Relaxed structures: NbWMo2

Films of NbWMo2 with (010) faces were cut to different thicknesses. Each has the bulk's composition, and bare surfaces. Indices refer to the conventional cell of the ordered crystal (Cmmm). The in-plane lattice was held at the bulk's, and all atoms relaxed.

The (010) surface of NbWMo2 (Cmmm), 4.5 Å film, relaxed in PBEsol (Quantum ESPRESSO):
8
Lattice="8.9562 0 0 0 3.1597 0 0 0 15.2445" pbc="T T F"
Nb 0 0 6.425
Mo 2.172 1.58 6.637
Mo 6.784 1.58 6.637
W 4.478 0 6.652
Mo 2.172 0 8.608
Mo 6.784 0 8.608
W 4.478 1.58 8.592
Nb 0 1.58 8.819

The (010) surface of NbWMo2 (Cmmm), 6.7 Å film, relaxed in PBEsol (Quantum ESPRESSO):
12
Lattice="8.9562 0 0 0 3.1597 0 0 0 17.489" pbc="T T F"
Nb 0 0 6.421
W 4.478 0 6.59
Mo 2.29 1.58 6.607
Mo 6.666 1.58 6.607
Mo 2.241 0 8.745
Mo 6.716 0 8.745
Nb 0 1.58 8.745
W 4.478 1.58 8.745
W 4.478 0 10.899
Mo 2.29 1.58 10.882
Mo 6.666 1.58 10.882
Nb 0 0 11.068

The (010) surface of NbWMo2 (Cmmm), 9.0 Å film, relaxed in PBEsol (Quantum ESPRESSO):
16
Lattice="8.9562 0 0 0 3.1597 0 0 0 19.7335" pbc="T T F"
Nb 0 0 6.467
W 4.478 0 6.593
Mo 2.3 1.58 6.614
Mo 6.656 1.58 6.614
Mo 2.268 0 8.739
Mo 6.688 0 8.739
Nb 0 1.58 8.73
W 4.478 1.58 8.756
Nb 0 0 11.004
W 4.478 0 10.978
Mo 2.268 1.58 10.995
Mo 6.688 1.58 10.995
Mo 2.3 0 13.12
Mo 6.656 0 13.12
W 4.478 1.58 13.141
Nb 0 1.58 13.266
